Relaxed structures: CdBe3S3Se

A uniaxial stress strained CdBe3S3Se along [100]. Positive strain is tensile. Indices refer to the conventional cell of the ordered crystal (Pmm2). On the tetragonal axes of the simpler crystal in which S and Se aren't told apart, [100] is of the type <100>. The atoms and the rest of the lattice relaxed, so that the only stress is the imposed one.

CdBe3S3Se (Pmm2), relaxed in HSE06 (our DFT code):
{"group": "Pmm2", "cell": {"a": 3.612, "b": 3.612, "c": 10.657}, "sites": [["Be", "1a", 0, 0, 0.5095], ["Be", "1d", 0.5, 0.5, 0.2657], ["Be", "1d", 0.5, 0.5, 0.728], ["Cd", "1a", 0, 0, 0.9969], ["S", "1b", 0, 0.5, 0.1595], ["S", "1b", 0, 0.5, 0.6183], ["S", "1c", 0.5, 0, 0.8344], ["Se", "1c", 0.5, 0, 0.3877]]}

CdBe3S3Se (Pmm2), relaxed in TM (VASP):
{"group": "Pmm2", "cell": {"a": 3.587, "b": 3.588, "c": 10.687}, "sites": [["Be", "1a", 0, 0, 0.5096], ["Be", "1d", 0.5, 0.5, 0.2663], ["Be", "1d", 0.5, 0.5, 0.7273], ["Cd", "1a", 0, 0, 0.9969], ["S", "1b", 0, 0.5, 0.161], ["S", "1b", 0, 0.5, 0.6178], ["S", "1c", 0.5, 0, 0.833], ["Se", "1c", 0.5, 0, 0.3882]]}

CdBe3S3Se (Pmm2), -3% uniaxial strain along [100], relaxed in HSE06 (our DFT code):
{"group": "Pmm2", "cell": {"a": 3.503, "b": 3.615, "c": 10.788}, "sites": [["Be", "1a", 0, 0, 0.5101], ["Be", "1d", 0.5, 0.5, 0.2665], ["Be", "1d", 0.5, 0.5, 0.7286], ["Cd", "1a", 0, 0, 0.9984], ["S", "1b", 0, 0.5, 0.1587], ["S", "1b", 0, 0.5, 0.6173], ["S", "1c", 0.5, 0, 0.8336], ["Se", "1c", 0.5, 0, 0.3868]]}

CdBe3S3Se (Pmm2), -3% uniaxial strain along [100], relaxed in PBEsol (VASP):
{"group": "Pmm2", "cell": {"a": 3.488, "b": 3.6, "c": 10.747}, "sites": [["Be", "1a", 0, 0, 0.5106], ["Be", "1d", 0.5, 0.5, 0.2659], ["Be", "1d", 0.5, 0.5, 0.7293], ["Cd", "1a", 0, 0, 0.9984], ["S", "1b", 0, 0.5, 0.1583], ["S", "1b", 0, 0.5, 0.6175], ["S", "1c", 0.5, 0, 0.8335], ["Se", "1c", 0.5, 0, 0.3866]]}

CdBe3S3Se (Pmm2), -3% uniaxial strain along [100], relaxed in r2SCAN (our DFT code):
{"group": "Pmm2", "cell": {"a": 3.509, "b": 3.62, "c": 10.82}, "sites": [["Be", "1a", 0, 0, 0.51], ["Be", "1d", 0.5, 0.5, 0.2662], ["Be", "1d", 0.5, 0.5, 0.729], ["Cd", "1a", 0, 0, 0.9984], ["S", "1b", 0, 0.5, 0.1583], ["S", "1b", 0, 0.5, 0.6174], ["S", "1c", 0.5, 0, 0.834], ["Se", "1c", 0.5, 0, 0.3867]]}

CdBe3S3Se (Pmm2), -3% uniaxial strain along [100], relaxed in LDA (our DFT code):
{"group": "Pmm2", "cell": {"a": 3.453, "b": 3.564, "c": 10.634}, "sites": [["Be", "1a", 0, 0, 0.5104], ["Be", "1d", 0.5, 0.5, 0.2656], ["Be", "1d", 0.5, 0.5, 0.7297], ["Cd", "1a", 0, 0, 0.9985], ["S", "1b", 0, 0.5, 0.1578], ["S", "1b", 0, 0.5, 0.6176], ["S", "1c", 0.5, 0, 0.8341], ["Se", "1c", 0.5, 0, 0.3863]]}

CdBe3S3Se (Pmm2), -3% uniaxial strain along [100], relaxed in TM (VASP):
{"group": "Pmm2", "cell": {"a": 3.479, "b": 3.59, "c": 10.826}, "sites": [["Be", "1a", 0, 0, 0.5103], ["Be", "1d", 0.5, 0.5, 0.2672], ["Be", "1d", 0.5, 0.5, 0.728], ["Cd", "1a", 0, 0, 0.9984], ["S", "1b", 0, 0.5, 0.16], ["S", "1b", 0, 0.5, 0.6168], ["S", "1c", 0.5, 0, 0.8321], ["Se", "1c", 0.5, 0, 0.3872]]}

CdBe3S3Se (Pmm2), -1.5% uniaxial strain along [100], relaxed in HSE06 (our DFT code):
{"group": "Pmm2", "cell": {"a": 3.557, "b": 3.614, "c": 10.724}, "sites": [["Be", "1a", 0, 0, 0.5098], ["Be", "1d", 0.5, 0.5, 0.2661], ["Be", "1d", 0.5, 0.5, 0.7283], ["Cd", "1a", 0, 0, 0.9977], ["S", "1b", 0, 0.5, 0.1591], ["S", "1b", 0, 0.5, 0.6178], ["S", "1c", 0.5, 0, 0.834], ["Se", "1c", 0.5, 0, 0.3873]]}

CdBe3S3Se (Pmm2), -1.5% uniaxial strain along [100], relaxed in PBEsol (VASP):
{"group": "Pmm2", "cell": {"a": 3.542, "b": 3.598, "c": 10.679}, "sites": [["Be", "1a", 0, 0, 0.5102], ["Be", "1d", 0.5, 0.5, 0.2654], ["Be", "1d", 0.5, 0.5, 0.7289], ["Cd", "1a", 0, 0, 0.9976], ["S", "1b", 0, 0.5, 0.1588], ["S", "1b", 0, 0.5, 0.618], ["S", "1c", 0.5, 0, 0.834], ["Se", "1c", 0.5, 0, 0.3871]]}

CdBe3S3Se (Pmm2), -1.5% uniaxial strain along [100], relaxed in r2SCAN (our DFT code):
{"group": "Pmm2", "cell": {"a": 3.563, "b": 3.619, "c": 10.754}, "sites": [["Be", "1a", 0, 0, 0.5097], ["Be", "1d", 0.5, 0.5, 0.2658], ["Be", "1d", 0.5, 0.5, 0.7287], ["Cd", "1a", 0, 0, 0.9977], ["S", "1b", 0, 0.5, 0.1587], ["S", "1b", 0, 0.5, 0.6179], ["S", "1c", 0.5, 0, 0.8344], ["Se", "1c", 0.5, 0, 0.3871]]}

CdBe3S3Se (Pmm2), -1.5% uniaxial strain along [100], relaxed in LDA (our DFT code):
{"group": "Pmm2", "cell": {"a": 3.507, "b": 3.562, "c": 10.566}, "sites": [["Be", "1a", 0, 0, 0.51], ["Be", "1d", 0.5, 0.5, 0.2651], ["Be", "1d", 0.5, 0.5, 0.7293], ["Cd", "1a", 0, 0, 0.9977], ["S", "1b", 0, 0.5, 0.1583], ["S", "1b", 0, 0.5, 0.6182], ["S", "1c", 0.5, 0, 0.8346], ["Se", "1c", 0.5, 0, 0.3868]]}

CdBe3S3Se (Pmm2), -1.5% uniaxial strain along [100], relaxed in TM (VASP):
{"group": "Pmm2", "cell": {"a": 3.533, "b": 3.589, "c": 10.758}, "sites": [["Be", "1a", 0, 0, 0.51], ["Be", "1d", 0.5, 0.5, 0.2668], ["Be", "1d", 0.5, 0.5, 0.7276], ["Cd", "1a", 0, 0, 0.9976], ["S", "1b", 0, 0.5, 0.1605], ["S", "1b", 0, 0.5, 0.6173], ["S", "1c", 0.5, 0, 0.8325], ["Se", "1c", 0.5, 0, 0.3877]]}

CdBe3S3Se (Pmm2), +1.5% uniaxial strain along [100], relaxed in HSE06 (our DFT code):
{"group": "Pmm2", "cell": {"a": 3.611, "b": 3.666, "c": 10.59}, "sites": [["Be", "1a", 0, 0, 0.4908], ["Be", "1d", 0.5, 0.5, 0.2723], ["Be", "1d", 0.5, 0.5, 0.7347], ["Cd", "1a", 0, 0, 0.004], ["S", "1b", 0, 0.5, 0.1652], ["S", "1c", 0.5, 0, 0.3813], ["S", "1c", 0.5, 0, 0.8401], ["Se", "1b", 0, 0.5, 0.6118]]}

CdBe3S3Se (Pmm2), +1.5% uniaxial strain along [100], relaxed in PBEsol (VASP):
{"group": "Pmm2", "cell": {"a": 3.596, "b": 3.65, "c": 10.537}, "sites": [["Be", "1a", 0, 0, 0.4905], ["Be", "1d", 0.5, 0.5, 0.2718], ["Be", "1d", 0.5, 0.5, 0.7355], ["Cd", "1a", 0, 0, 0.0041], ["S", "1b", 0, 0.5, 0.1651], ["S", "1c", 0.5, 0, 0.3809], ["S", "1c", 0.5, 0, 0.8402], ["Se", "1b", 0, 0.5, 0.6119]]}

CdBe3S3Se (Pmm2), +1.5% uniaxial strain along [100], relaxed in r2SCAN (our DFT code):
{"group": "Pmm2", "cell": {"a": 3.617, "b": 3.672, "c": 10.617}, "sites": [["Be", "1a", 0, 0, 0.4909], ["Be", "1d", 0.5, 0.5, 0.2719], ["Be", "1d", 0.5, 0.5, 0.735], ["Cd", "1a", 0, 0, 0.004], ["S", "1b", 0, 0.5, 0.1648], ["S", "1c", 0.5, 0, 0.3811], ["S", "1c", 0.5, 0, 0.8405], ["Se", "1b", 0, 0.5, 0.612]]}

CdBe3S3Se (Pmm2), +1.5% uniaxial strain along [100], relaxed in LDA (our DFT code):
{"group": "Pmm2", "cell": {"a": 3.559, "b": 3.613, "c": 10.425}, "sites": [["Be", "1a", 0, 0, 0.4907], ["Be", "1d", 0.5, 0.5, 0.2714], ["Be", "1d", 0.5, 0.5, 0.7359], ["Cd", "1a", 0, 0, 0.004], ["S", "1b", 0, 0.5, 0.1644], ["S", "1c", 0.5, 0, 0.3807], ["S", "1c", 0.5, 0, 0.8407], ["Se", "1b", 0, 0.5, 0.6122]]}

CdBe3S3Se (Pmm2), +1.5% uniaxial strain along [100], relaxed in TM (VASP):
{"group": "Pmm2", "cell": {"a": 3.587, "b": 3.641, "c": 10.614}, "sites": [["Be", "1a", 0, 0, 0.4907], ["Be", "1d", 0.5, 0.5, 0.2731], ["Be", "1d", 0.5, 0.5, 0.7341], ["Cd", "1a", 0, 0, 0.004], ["S", "1b", 0, 0.5, 0.1666], ["S", "1c", 0.5, 0, 0.3817], ["S", "1c", 0.5, 0, 0.8385], ["Se", "1b", 0, 0.5, 0.6113]]}

CdBe3S3Se (Pmm2), +3% uniaxial strain along [100], relaxed in HSE06 (our DFT code):
{"group": "Pmm2", "cell": {"a": 3.61, "b": 3.72, "c": 10.52}, "sites": [["Be", "1a", 0, 0, 0.491], ["Be", "1d", 0.5, 0.5, 0.2725], ["Be", "1d", 0.5, 0.5, 0.735], ["Cd", "1a", 0, 0, 0.0048], ["S", "1b", 0, 0.5, 0.1648], ["S", "1c", 0.5, 0, 0.3808], ["S", "1c", 0.5, 0, 0.8397], ["Se", "1b", 0, 0.5, 0.6114]]}

CdBe3S3Se (Pmm2), +3% uniaxial strain along [100], relaxed in PBEsol (VASP):
{"group": "Pmm2", "cell": {"a": 3.595, "b": 3.704, "c": 10.463}, "sites": [["Be", "1a", 0, 0, 0.4908], ["Be", "1d", 0.5, 0.5, 0.2722], ["Be", "1d", 0.5, 0.5, 0.736], ["Cd", "1a", 0, 0, 0.0049], ["S", "1b", 0, 0.5, 0.1646], ["S", "1c", 0.5, 0, 0.3804], ["S", "1c", 0.5, 0, 0.8397], ["Se", "1b", 0, 0.5, 0.6114]]}

CdBe3S3Se (Pmm2), +3% uniaxial strain along [100], relaxed in r2SCAN (our DFT code):
{"group": "Pmm2", "cell": {"a": 3.617, "b": 3.726, "c": 10.546}, "sites": [["Be", "1a", 0, 0, 0.4911], ["Be", "1d", 0.5, 0.5, 0.2721], ["Be", "1d", 0.5, 0.5, 0.7353], ["Cd", "1a", 0, 0, 0.0048], ["S", "1b", 0, 0.5, 0.1644], ["S", "1c", 0.5, 0, 0.3807], ["S", "1c", 0.5, 0, 0.8401], ["Se", "1b", 0, 0.5, 0.6116]]}

CdBe3S3Se (Pmm2), +3% uniaxial strain along [100], relaxed in LDA (our DFT code):
{"group": "Pmm2", "cell": {"a": 3.558, "b": 3.667, "c": 10.351}, "sites": [["Be", "1a", 0, 0, 0.4909], ["Be", "1d", 0.5, 0.5, 0.2717], ["Be", "1d", 0.5, 0.5, 0.7364], ["Cd", "1a", 0, 0, 0.0049], ["S", "1b", 0, 0.5, 0.1639], ["S", "1c", 0.5, 0, 0.3802], ["S", "1c", 0.5, 0, 0.8403], ["Se", "1b", 0, 0.5, 0.6117]]}

CdBe3S3Se (Pmm2), +3% uniaxial strain along [100], relaxed in TM (VASP):
{"group": "Pmm2", "cell": {"a": 3.587, "b": 3.695, "c": 10.538}, "sites": [["Be", "1a", 0, 0, 0.491], ["Be", "1d", 0.5, 0.5, 0.2734], ["Be", "1d", 0.5, 0.5, 0.7345], ["Cd", "1a", 0, 0, 0.0048], ["S", "1b", 0, 0.5, 0.1662], ["S", "1c", 0.5, 0, 0.3812], ["S", "1c", 0.5, 0, 0.8381], ["Se", "1b", 0, 0.5, 0.6108]]}

CdBe3S3Se (Pmm2), +3% uniaxial strain along [100], other dimensions held, relaxed in HSE06 (our DFT code):
{"group": "Pmm2", "cell": {"a": 3.612, "b": 3.72, "c": 10.657}, "sites": [["Be", "1a", 0, 0, 0.4911], ["Be", "1d", 0.5, 0.5, 0.2723], ["Be", "1d", 0.5, 0.5, 0.735], ["Cd", "1a", 0, 0, 0.0046], ["S", "1b", 0, 0.5, 0.1645], ["S", "1c", 0.5, 0, 0.3809], ["S", "1c", 0.5, 0, 0.8401], ["Se", "1b", 0, 0.5, 0.6116]]}

CdBe3S3Se (Pmm2), +3% uniaxial strain along [100], other dimensions held, relaxed in PBEsol (VASP):
{"group": "Pmm2", "cell": {"a": 3.597, "b": 3.704, "c": 10.609}, "sites": [["Be", "1a", 0, 0, 0.4909], ["Be", "1d", 0.5, 0.5, 0.2719], ["Be", "1d", 0.5, 0.5, 0.736], ["Cd", "1a", 0, 0, 0.0048], ["S", "1b", 0, 0.5, 0.1643], ["S", "1c", 0.5, 0, 0.3804], ["S", "1c", 0.5, 0, 0.8402], ["Se", "1b", 0, 0.5, 0.6116]]}

CdBe3S3Se (Pmm2), +3% uniaxial strain along [100], other dimensions held, relaxed in r2SCAN (our DFT code):
{"group": "Pmm2", "cell": {"a": 3.618, "b": 3.726, "c": 10.687}, "sites": [["Be", "1a", 0, 0, 0.4912], ["Be", "1d", 0.5, 0.5, 0.2718], ["Be", "1d", 0.5, 0.5, 0.7353], ["Cd", "1a", 0, 0, 0.0047], ["S", "1b", 0, 0.5, 0.164], ["S", "1c", 0.5, 0, 0.3808], ["S", "1c", 0.5, 0, 0.8405], ["Se", "1b", 0, 0.5, 0.6118]]}

CdBe3S3Se (Pmm2), +3% uniaxial strain along [100], other dimensions held, relaxed in LDA (our DFT code):
{"group": "Pmm2", "cell": {"a": 3.56, "b": 3.667, "c": 10.497}, "sites": [["Be", "1a", 0, 0, 0.491], ["Be", "1d", 0.5, 0.5, 0.2714], ["Be", "1d", 0.5, 0.5, 0.7364], ["Cd", "1a", 0, 0, 0.0048], ["S", "1b", 0, 0.5, 0.1635], ["S", "1c", 0.5, 0, 0.3803], ["S", "1c", 0.5, 0, 0.8407], ["Se", "1b", 0, 0.5, 0.6119]]}

CdBe3S3Se (Pmm2), +3% uniaxial strain along [100], other dimensions held, relaxed in TM (VASP):
{"group": "Pmm2", "cell": {"a": 3.588, "b": 3.695, "c": 10.687}, "sites": [["Be", "1a", 0, 0, 0.4911], ["Be", "1d", 0.5, 0.5, 0.2731], ["Be", "1d", 0.5, 0.5, 0.7345], ["Cd", "1a", 0, 0, 0.0047], ["S", "1b", 0, 0.5, 0.1659], ["S", "1c", 0.5, 0, 0.3812], ["S", "1c", 0.5, 0, 0.8385], ["Se", "1b", 0, 0.5, 0.611]]}
